Relaxed structures: Nb2WMoS8

In Nb2WMoS8, one S atom in 16 (next to 1 Nb and 2 W) was replaced by P or Se. All runs used one cell of 24 atoms, in which the atoms and the lattice relaxed.

P substituting for S (next to 1 Nb and 2 W) in Nb2WMoS8 (Pmm2), 1 in 16, relaxed in r2SCAN+D3(BJ):
24
Lattice="0 -6.5253 0 5.6646 3.2627 -0.0352 -0.0718 0 12.0811" pbc="T T T"
W 1.966 -4.898 0.006
Nb 4.687 -3.263 -0.002
W 1.966 -1.627 0.006
Nb 4.69 0 -0.018
S 1.004 -3.263 1.518
P 1.007 0 1.5
S 3.782 -1.622 1.565
S 3.782 1.622 1.565
S 4.685 -3.263 4.437
S 1.782 -4.913 4.493
S 1.782 -1.612 4.493
S 4.678 0 4.456
Mo 0.879 -3.263 6.018
Nb 3.738 -1.65 6.006
Mo 0.853 0 6.037
Nb 3.738 1.65 6.006
S 1.806 -4.897 7.542
S 1.806 -1.628 7.542
S 4.697 0 7.539
S 4.692 -3.263 7.571
S 3.704 -1.619 10.486
S 3.704 1.619 10.486
S 0.915 -3.263 10.57
S 0.914 0 10.567

P substituting for S (next to 1 Nb and 2 W) in Nb2WMoS8 (Pmm2), 1 in 16, relaxed in PBE+D3(BJ):
24
Lattice="0 -6.4718 0 5.6204 3.2359 -0.0901 -0.1899 0 11.8052" pbc="T T T"
Nb 4.713 0 -0.068
W 1.988 -4.861 -0.012
Nb 4.714 -3.236 -0.04
W 1.988 -1.611 -0.012
S 1.061 -3.236 1.523
S 3.818 -1.607 1.538
P 1.067 0 1.543
S 3.818 1.607 1.538
S 1.645 -4.877 4.315
S 4.528 -3.236 4.252
S 1.645 -1.595 4.315
S 4.519 0 4.251
Nb 3.593 -1.623 5.828
Nb 3.593 1.623 5.828
Mo 0.759 -3.236 5.861
Mo 0.75 0 5.891
S 1.698 -4.85 7.398
S 4.561 -3.236 7.388
S 1.698 -1.622 7.398
S 4.57 0 7.37
S 3.589 -1.611 10.166
S 3.589 1.611 10.166
S 0.825 -3.236 10.266
S 0.817 0 10.269

Se substituting for S (next to 1 Nb and 2 W) in Nb2WMoS8 (Pmm2), 1 in 16, relaxed in r2SCAN+D3(BJ):
24
Lattice="0 -6.5327 0 5.6625 3.2663 0.0006 0.0013 0 12.2314" pbc="T T T"
S 0.969 -3.266 1.498
S 3.741 -1.633 1.542
S 3.741 1.633 1.542
Se 0.963 0 1.659
S 1.866 -4.897 4.604
S 4.752 -3.266 4.573
S 1.866 -1.635 4.604
S 4.753 0 4.568
Mo 0.933 -3.266 6.126
Nb 3.808 -1.632 6.126
Mo 0.936 0 6.125
Nb 3.808 1.632 6.126
S 1.864 -4.9 7.65
S 1.864 -1.633 7.65
S 4.754 -3.266 7.68
S 4.753 0 7.682
S 3.74 -1.631 10.636
S 3.74 1.631 10.636
S 0.967 -3.266 10.678
S 0.972 0 10.72
W 1.923 -4.877 12.208
Nb 4.659 -3.266 12.205
W 1.923 -1.656 12.208
Nb 4.672 0 12.202

Se substituting for S (next to 1 Nb and 2 W) in Nb2WMoS8 (Pmm2), 1 in 16, relaxed in PBE+D3(BJ):
24
Lattice="0 -6.4816 0 5.6206 3.2408 0.0001 0.0003 0 11.9677" pbc="T T T"
S 0.959 -3.241 1.519
S 3.715 -1.621 1.554
S 3.715 1.621 1.554
Se 0.953 0 1.681
S 4.717 -3.241 4.429
S 4.718 0 4.423
S 1.852 -4.859 4.456
S 1.852 -1.622 4.456
Mo 0.929 -3.241 5.993
Nb 3.773 -1.619 5.993
Mo 0.932 0 5.993
Nb 3.773 1.619 5.993
S 1.85 -4.861 7.533
S 1.85 -1.62 7.533
S 4.719 -3.241 7.56
S 4.719 0 7.561
S 0.957 -3.241 10.396
S 3.713 -1.618 10.362
S 0.962 0 10.434
S 3.713 1.618 10.362
W 1.9 -4.841 11.943
Nb 4.633 -3.241 11.94
W 1.9 -1.64 11.943
Nb 4.648 0 11.94
